Relaxed structures: Sr2BiTaO6

In Sr2BiTaO6, every Sr atom was replaced by Ca or Ba. Each began in the structure of Sr2BiTaO6, and the atoms and the lattice relaxed within its symmetry.

Ca2BiTaO6 (P4/mmm), held on the lattice of Sr2BiTaO6, relaxed in LDA (VASP):
{"group": "P4/mmm", "cell": {"a": 4.191, "c": 8.385}, "sites": [["Bi", "1b", 0, 0, 0.5], ["Ca", "2h", 0.5, 0.5, 0.2558], ["O", "2e", 0, 0.5, 0.5], ["O", "2f", 0, 0.5, 0], ["O", "2g", 0, 0, 0.2282], ["Ta", "1a", 0, 0, 0]]}
